Relaxed structures: AuAgS4

Biaxial strain was applied to AuAgS4 in the (001) plane. Positive strain is tensile. Indices refer to the conventional cell of the ordered crystal (P2/c). The atoms and the rest of the lattice relaxed, so that the only stress is the imposed one.

AuAgS4 (P2/c), relaxed in HSE06 (VASP):
{"group": "P2/c", "cell": {"a": 8.042, "b": 4.387, "c": 8.562, "beta": 121.92}, "sites": [["Ag", "2e", 0, 0.0252, 0.75], ["Au", "2b", 0.5, 0.5, 0], ["S", "4g", 0.2206, 0.4242, 0.701], ["S", "4g", 0.3001, 0.1716, 0.5511]]}

AuAgS4 (P2/c), relaxed in PBEsol (VASP):
{"group": "P2/c", "cell": {"a": 7.963, "b": 4.09, "c": 8.584, "beta": 122.53}, "sites": [["Ag", "2e", 0, 0.0199, 0.75], ["Au", "2b", 0.5, 0.5, 0], ["S", "4g", 0.2142, 0.4319, 0.6981], ["S", "4g", 0.2977, 0.1476, 0.5515]]}

AuAgS4 (P2/c), +1% biaxial strain in the (001) plane, relaxed in HSE06 (VASP):
{"group": "P2/c", "cell": {"a": 8.053, "b": 4.431, "c": 8.539, "beta": 121.46}, "sites": [["Ag", "2e", 0, 0.0288, 0.25], ["Au", "2b", 0.5, 0.5, 0], ["S", "4g", 0.221, 0.4219, 0.5214], ["S", "4g", 0.3008, 0.1739, 0.7511]]}

AuAgS4 (P2/c), +1% biaxial strain in the (001) plane, relaxed in PBEsol (VASP):
{"group": "P2/c", "cell": {"a": 7.957, "b": 4.131, "c": 8.555, "beta": 121.83}, "sites": [["Ag", "2e", 0, 0.0227, 0.25], ["Au", "2b", 0.5, 0.5, 0], ["S", "4g", 0.2144, 0.4287, 0.5173], ["S", "4g", 0.2981, 0.15, 0.7479]]}

AuAgS4 (P2/c), +1% biaxial strain in the (001) plane, relaxed in r2SCAN (VASP):
{"group": "P2/c", "cell": {"a": 8.085, "b": 4.284, "c": 8.618, "beta": 121.88}, "sites": [["Ag", "2e", 0, 0.0202, 0.25], ["Au", "2b", 0.5, 0.5, 0], ["S", "4g", 0.2186, 0.4231, 0.5193], ["S", "4g", 0.2979, 0.1629, 0.748]]}

AuAgS4 (P2/c), +2% biaxial strain in the (001) plane, relaxed in HSE06 (VASP):
{"group": "P2/c", "cell": {"a": 8.035, "b": 4.475, "c": 8.518, "beta": 120.67}, "sites": [["Ag", "2e", 0, 0.0318, 0.25], ["Au", "2b", 0.5, 0.5, 0], ["S", "4g", 0.2216, 0.4197, 0.5233], ["S", "4g", 0.3015, 0.176, 0.7532]]}

AuAgS4 (P2/c), +2% biaxial strain in the (001) plane, relaxed in PBEsol (VASP):
{"group": "P2/c", "cell": {"a": 7.941, "b": 4.172, "c": 8.528, "beta": 121.02}, "sites": [["Ag", "2e", 0, 0.0257, 0.25], ["Au", "2b", 0.5, 0.5, 0], ["S", "4g", 0.2148, 0.4256, 0.5187], ["S", "4g", 0.2986, 0.1524, 0.7496]]}

AuAgS4 (P2/c), +2% biaxial strain in the (001) plane, relaxed in r2SCAN (VASP):
{"group": "P2/c", "cell": {"a": 8.065, "b": 4.327, "c": 8.589, "beta": 121.05}, "sites": [["Ag", "2e", 0, 0.0233, 0.25], ["Au", "2b", 0.5, 0.5, 0], ["S", "4g", 0.219, 0.4206, 0.5211], ["S", "4g", 0.2986, 0.1647, 0.7501]]}

AuAgS4 (P2/c), +3% biaxial strain in the (001) plane, relaxed in HSE06 (VASP):
{"group": "P2/c", "cell": {"a": 8.019, "b": 4.519, "c": 8.498, "beta": 119.88}, "sites": [["Ag", "2e", 0, 0.0333, 0.25], ["Au", "2b", 0.5, 0.5, 0], ["S", "4g", 0.2222, 0.4174, 0.5253], ["S", "4g", 0.3023, 0.178, 0.7554]]}

AuAgS4 (P2/c), +3% biaxial strain in the (001) plane, relaxed in PBEsol (VASP):
{"group": "P2/c", "cell": {"a": 7.926, "b": 4.213, "c": 8.504, "beta": 120.23}, "sites": [["Ag", "2e", 0, 0.028, 0.25], ["Au", "2b", 0.5, 0.5, 0], ["S", "4g", 0.2153, 0.4224, 0.5201], ["S", "4g", 0.2991, 0.1546, 0.7514]]}

AuAgS4 (P2/c), +3% biaxial strain in the (001) plane, relaxed in r2SCAN (VASP):
{"group": "P2/c", "cell": {"a": 8.047, "b": 4.369, "c": 8.563, "beta": 120.23}, "sites": [["Ag", "2e", 0, 0.0258, 0.25], ["Au", "2b", 0.5, 0.5, 0], ["S", "4g", 0.2196, 0.418, 0.5229], ["S", "4g", 0.2994, 0.1665, 0.7522]]}

AuAgS4 (P2/c), +3% biaxial strain in the (001) plane, other dimensions held, relaxed in HSE06 (VASP):
{"group": "P2/c", "cell": {"a": 8.117, "b": 4.519, "c": 8.637, "beta": 120.83}, "sites": [["Ag", "2e", 0, 0.0235, 0.25], ["Au", "2b", 0.5, 0.5, 0], ["S", "4g", 0.224, 0.417, 0.5234], ["S", "4g", 0.3015, 0.1826, 0.7528]]}

AuAgS4 (P2/c), +3% biaxial strain in the (001) plane, other dimensions held, relaxed in PBEsol (VASP):
{"group": "P2/c", "cell": {"a": 8.017, "b": 4.213, "c": 8.659, "beta": 121.22}, "sites": [["Ag", "2e", 0, 0.0213, 0.25], ["Au", "2b", 0.5, 0.5, 0], ["S", "4g", 0.2169, 0.4209, 0.5187], ["S", "4g", 0.2979, 0.1594, 0.7493]]}

AuAgS4 (P2/c), +3% biaxial strain in the (001) plane, other dimensions held, relaxed in r2SCAN (VASP):
{"group": "P2/c", "cell": {"a": 8.153, "b": 4.369, "c": 8.723, "beta": 121.29}, "sites": [["Ag", "2e", 0, 0.0184, 0.25], ["Au", "2b", 0.5, 0.5, 0], ["S", "4g", 0.2213, 0.4174, 0.5211], ["S", "4g", 0.2982, 0.1718, 0.7496]]}
